Crystal record: La2ScAlO6 (Cm)

This crystal was modelled from LaScO3 (C2/m; itself made from La2O3 by substitution) by replacing 50% of the Sc by Al in an ordered pattern.

How was it computed?
We optimised the atoms and lattice with plane-wave PBEsol in VASP, keeping the symmetry. We then ran MS2 (VASP) on the result. For comparison we relaxed it with the machine-learned potential SevenNet-l3i5.

Computing times, on virtual CPUs of a shared server
Method | k-points | One run
PBEsol (VASP) | 6×5×6 | 2.8 min on 4 CPUs
MS2 (VASP) | 6×5×6 | 8.5 min on 2 CPUs
SevenNet-l3i5 | n/a | under 1 s on 1 CPU
One run is the wall time to compute the 10-atom cell from scratch, at fixed geometry with those k-points, plus any analysis of its bands, orbitals and charges, which differs between methods.

Where are the atoms?
The crystal is monoclinic (Cm). Its primitive cell in POSCAR format:
La2ScAlO6
1.0
-3.8081 0 0
0 -5.9294 0.1387
1.9041 -5.6207 6.7905
O Al Sc La
6 1 1 2
Direct
0.4178 0.0121 0.8356
0.047 0.6397 0.094
0.6744 0.2734 0.3489
0.9562 0.3826 0.9123
0.5916 0.9329 0.1831
0.3148 0.7599 0.6295
0.5678 0.6778 0.1355
0.4335 0.3113 0.867
0.86 0.9073 0.7201
0.137 0.1031 0.2739

La has 7 O at 2.37 to 2.55 Å; Sc has 5 O at 1.97 to 2.15 Å; Al has 5 O at 1.82 to 2.01 Å.

What is known of its stability?
At 0 K, PBEsol finds no imaginary vibration at the zone centre. Its PBEsol energy of mixing from LaScO3 and LaAlO3 in the C2/m structure is +17 meV/atom.

What does the calculation predict?
Property | Method and value
Band gap (eV) | PBEsol gives 3.10, MS2 gives 3.35
Formation energy (eV/atom) | PBEsol gives −3.390, SevenNet-l3i5 gives −3.311
Volume per atom (Å³) | PBEsol gives 15.04, SevenNet-l3i5 gives 15.51
Mean static permittivity | PBEsol gives 12.8
Bulk modulus (GPa) | SevenNet-l3i5 gives 113
Harmonic-mean electron mass (m_e) | MS2 gives 0.636

In PBEsol the gap is indirect; the valence edge is mainly O p.